In2GaAl3N3As3 (Cm)

This crystal was built from GaAlPAs (R3m; itself made from GaAs by substitution) by replacing 66.7% of the Ga by In in an ordered pattern, then replacing P by N.

Structure relaxed by r2SCAN in the program VASP. Relaxed separately: PBEsol (VASP) and the machine-learned potential SevenNet-l3i5.

Computing times, on virtual CPUs of a shared AMD EPYC server
Method | k-points | One run
r2SCAN (VASP) | 5×5×5 | 2.3 min on 8 CPUs
PBEsol (VASP) | 5×5×5 | 2.9 min on 2 CPUs
SevenNet-l3i5 | n/a | under 1 s on 1 CPU
One run is the wall time to compute the 12-atom cell from scratch, at fixed geometry with those k-points, plus any analysis of its bands, orbitals and charges, which differs between methods.

The density of states is a broadened average over interpolated bands, and can be 20% or more from the value at the Fermi level itself.

The crystal is monoclinic, Cm (No. 8), with a = 6.412 Å, b = 11.135 Å, c = 6.411 Å, β = 109.4°. Its sites are Al 4b (0.182, 0.1597, 0.049), 2a (0.685, 0, 0.050); N 2a (0.808, 0, 0.359), 4b (0.276, 0.1535, 0.357); In 4b (0.155, 0.3325, 0.464); Ga 2a (0.153, 0, 0.455); As 4b (0.294, 0.3304, 0.891), 2a (0.293, 0, 0.865).

Property | r2SCAN | PBEsol | SevenNet-l3i5
Formation energy (eV/atom) | −0.414 | −0.279 | −0.261
Volume per atom (Å³) | 17.99 | 17.91 | 18.59
Bulk modulus (GPa) | n/a | n/a | 82
Density of states within 0.4 eV of E_F (states/eV per atom) | 0.09 | 0.11 | n/a

It has no band gap in r2SCAN.

At 0 K, SevenNet-l3i5 finds no imaginary vibration at the zone centre.